Relaxed structures: BaY4In5

Films of BaY4In5 with (110) faces were cut to different thicknesses. Each has the bulk's composition, and bare surfaces. Indices refer to the conventional cell of the ordered crystal (P4/mmm). The in-plane lattice was held at the bulk's, and all atoms relaxed.

BaY4In5 (P4/mmm), relaxed in PBEsol:
{"group": "P4/mmm", "cell": {"a": 3.776, "c": 19.189}, "sites": [["Ba", "1a", 0, 0, 0], ["In", "1d", 0.5, 0.5, 0.5], ["In", "2h", 0.5, 0.5, 0.1259], ["In", "2h", 0.5, 0.5, 0.3121], ["Y", "2g", 0, 0, 0.217], ["Y", "2g", 0, 0, 0.4061]]}

The (110) surface of BaY4In5 (P4/mmm), 5.3 Å film, relaxed in r2SCAN:
20
Lattice="19.4304 0 0 0 5.4206 0 0 0 15.6699" pbc="T T F"
Ba 0 2.71 6.076
Y 7.847 2.71 6.338
Y 11.584 2.71 6.338
In 6.108 0 6.369
In 13.322 0 6.369
Y 4.392 2.71 6.389
Y 15.038 2.71 6.389
In 9.715 0 6.669
In 2.529 0 6.755
In 16.901 0 6.755
In 2.529 2.71 8.915
In 16.901 2.71 8.915
In 9.715 2.71 9.001
Y 4.392 0 9.281
Y 7.847 0 9.332
Y 11.584 0 9.332
Y 15.038 0 9.281
In 6.108 2.71 9.301
In 13.322 2.71 9.301
Ba 0 0 9.594

The (110) surface of BaY4In5 (P4/mmm), 5.3 Å film, relaxed in PBEsol:
20
Lattice="19.1831 0 0 0 5.3408 0 0 0 15.6699" pbc="T T F"
Ba 0 2.67 6.117
Y 7.761 2.67 6.33
Y 11.422 2.67 6.33
Y 4.311 2.67 6.363
Y 14.872 2.67 6.363
In 6.029 0 6.475
In 13.154 0 6.475
In 9.592 0 6.702
In 2.494 0 6.782
In 16.689 0 6.782
In 2.494 2.67 8.888
In 16.689 2.67 8.888
In 9.592 2.67 8.968
In 6.029 2.67 9.195
In 13.154 2.67 9.195
Y 4.311 0 9.307
Y 7.761 0 9.34
Y 11.422 0 9.34
Y 14.872 0 9.307
Ba 0 0 9.553

The (110) surface of BaY4In5 (P4/mmm), 8.0 Å film, relaxed in r2SCAN:
30
Lattice="19.4304 0 0 0 5.4206 0 0 0 18.3398" pbc="T T F"
Ba 0 2.71 5.984
In 6.052 0 6.232
In 13.378 0 6.232
In 9.715 0 6.277
Y 7.906 2.71 6.396
Y 11.524 2.71 6.396
In 2.598 0 6.516
In 16.833 0 6.516
Y 4.299 2.71 6.644
Y 15.132 2.71 6.644
Ba 0 0 9.17
Y 4.329 0 9.17
Y 7.93 0 9.17
Y 11.5 0 9.17
Y 15.101 0 9.17
In 2.307 2.71 9.17
In 6.22 2.71 9.17
In 9.715 2.71 9.17
In 13.21 2.71 9.17
In 17.124 2.71 9.17
Y 4.299 2.71 11.695
Y 15.132 2.71 11.695
In 2.598 0 11.824
In 16.833 0 11.824
Y 7.906 2.71 11.943
Y 11.524 2.71 11.943
In 6.052 0 12.108
In 9.715 0 12.063
In 13.378 0 12.108
Ba 0 2.71 12.356

The (110) surface of BaY4In5 (P4/mmm), 8.0 Å film, relaxed in PBEsol:
30
Lattice="19.1831 0 0 0 5.3408 0 0 0 18.3398" pbc="T T F"
Ba 0 2.67 6.098
In 6.003 0 6.32
In 9.592 0 6.313
In 13.18 0 6.32
Y 7.819 2.67 6.445
Y 11.364 2.67 6.445
In 2.537 0 6.582
In 16.646 0 6.582
Y 4.246 2.67 6.661
Y 14.937 2.67 6.661
Ba 0 0 9.17
Y 4.285 0 9.17
Y 7.844 0 9.17
Y 11.339 0 9.17
Y 14.898 0 9.17
In 2.282 2.67 9.17
In 6.136 2.67 9.17
In 9.592 2.67 9.17
In 13.048 2.67 9.17
In 16.901 2.67 9.17
Y 4.246 2.67 11.678
Y 14.937 2.67 11.678
In 2.537 0 11.758
In 16.646 0 11.758
Y 7.819 2.67 11.895
Y 11.364 2.67 11.895
In 6.003 0 12.02
In 9.592 0 12.027
In 13.18 0 12.02
Ba 0 2.67 12.242

The (110) surface of BaY4In5 (P4/mmm), 10.7 Å film, relaxed in r2SCAN:
40
Lattice="19.4304 0 0 0 5.4206 0 0 0 21.0097" pbc="T T F"
Ba 0 2.71 5.93
In 6.025 0 6.38
In 13.406 0 6.38
Y 7.878 2.71 6.429
Y 11.553 2.71 6.429
In 2.602 0 6.535
In 9.715 0 6.476
In 16.828 0 6.535
Y 4.303 2.71 6.46
Y 15.127 2.71 6.46
In 2.306 2.71 8.94
In 17.124 2.71 8.94
In 6.043 2.71 9.099
In 9.715 2.71 9.109
In 13.387 2.71 9.099
Ba 0 0 9.207
Y 7.849 0 9.199
Y 11.582 0 9.199
Y 4.137 0 9.308
Y 15.294 0 9.308
Y 4.137 2.71 11.702
Y 15.294 2.71 11.702
Ba 0 2.71 11.803
Y 7.849 2.71 11.811
Y 11.582 2.71 11.811
In 6.043 0 11.91
In 9.715 0 11.901
In 13.387 0 11.91
In 2.306 0 12.07
In 17.124 0 12.07
Y 4.303 0 14.55
Y 15.127 0 14.55
In 2.602 2.71 14.475
In 9.715 2.71 14.533
In 16.828 2.71 14.475
Y 7.878 0 14.581
Y 11.553 0 14.581
In 6.025 2.71 14.629
In 13.406 2.71 14.629
Ba 0 0 15.08

The (110) surface of BaY4In5 (P4/mmm), 10.7 Å film, relaxed in PBEsol:
40
Lattice="19.1831 0 0 0 5.3408 0 0 0 21.0097" pbc="T T F"
Ba 0 2.67 6.001
In 5.948 0 6.511
In 13.236 0 6.511
Y 4.228 2.67 6.461
Y 7.768 2.67 6.461
Y 11.415 2.67 6.461
Y 14.955 2.67 6.461
In 2.53 0 6.62
In 9.592 0 6.598
In 16.653 0 6.62
In 2.261 2.67 8.91
In 16.922 2.67 8.91
In 5.941 2.67 9.078
In 9.592 2.67 9.086
In 13.242 2.67 9.078
Ba 0 0 9.288
Y 7.743 0 9.263
Y 11.44 0 9.263
Y 4.072 0 9.351
Y 15.111 0 9.351
Ba 0 2.67 11.722
Y 4.072 2.67 11.659
Y 7.743 2.67 11.747
Y 11.44 2.67 11.747
Y 15.111 2.67 11.659
In 5.941 0 11.932
In 9.592 0 11.924
In 13.242 0 11.932
In 2.261 0 12.1
In 16.922 0 12.1
In 2.53 2.67 14.389
In 9.592 2.67 14.412
In 16.653 2.67 14.389
Y 4.228 0 14.549
Y 7.768 0 14.549
Y 11.415 0 14.549
Y 14.955 0 14.549
In 5.948 2.67 14.499
In 13.236 2.67 14.499
Ba 0 0 15.009
